Tetragonal Pb3HfMoO7 from first principles

This crystal was modelled from Sr3TiMoO7 (I4mm; itself made from Sr3Ti2O7 by substitution) by replacing Ti by Hf, then replacing Sr by Pb.

How was it computed?
Structure relaxed by PBE in the program VASP. Also run on that structure: r2SCAN (VASP). Relaxed separately: the machine-learned potential CHGNet 0.3.0.

Computing times, on virtual CPUs of a shared server
Method | k-points | One run
PBE (VASP) | 7×7×7 | 3.5 min on 8 CPUs
r2SCAN (VASP) | 7×7×7 | 10 min on 8 CPUs
CHGNet 0.3.0 | n/a | under 1 s on 1 CPU
One run is the wall time to compute the 12-atom cell from scratch, at fixed geometry with those k-points, plus any analysis of its bands, orbitals and charges, which differs between methods.

A machine-learned potential finds that this structure, once disturbed, distorts and gains at least 30 meV per atom. PBE often misses the gap of magnetic compounds like this one. The density of states is a broadened average over interpolated bands, and can be 20% or more from the value at the Fermi level itself. The spins were started parallel, and another order may lie lower.

What does the calculation predict?
Formation energy (eV/atom): PBE gives −1.842
Spin moment per atom (μB): PBE gives 0.14, r2SCAN gives 0.16
Volume per atom (Å³): PBE gives 14.83, CHGNet 0.3.0 gives 15.13
Density of states within 0.4 eV of E_F (states/eV per atom): PBE gives 0.23, r2SCAN gives 0.17

It has no band gap in PBE.

What is known of its stability?
At 0 K, CHGNet 0.3.0 finds it unstable, with imaginary vibration at the zone centre (down to 158i cm⁻¹).

Where are the atoms?
data_Pb3HfMoO7
_symmetry_space_group_name_H-M 'I4mm'
_symmetry_Int_Tables_number 107
_cell_length_a 4.072
_cell_length_b 4.072
_cell_length_c 21.47
_cell_angle_alpha 90
_cell_angle_beta 90
_cell_angle_gamma 90
loop_
_atom_site_label
_atom_site_fract_x
_atom_site_fract_y
_atom_site_fract_z
O1 0 0.5 0.1025
O2 0 0 0.1978
O3 0 0 0
O4 0 0.5 0.4066
O5 0 0 0.809
Hf1 0 0 0.096
Pb1 0 0 0.6842
Pb2 0 0 0.4885
Pb3 0 0 0.304
Mo1 0 0 0.9023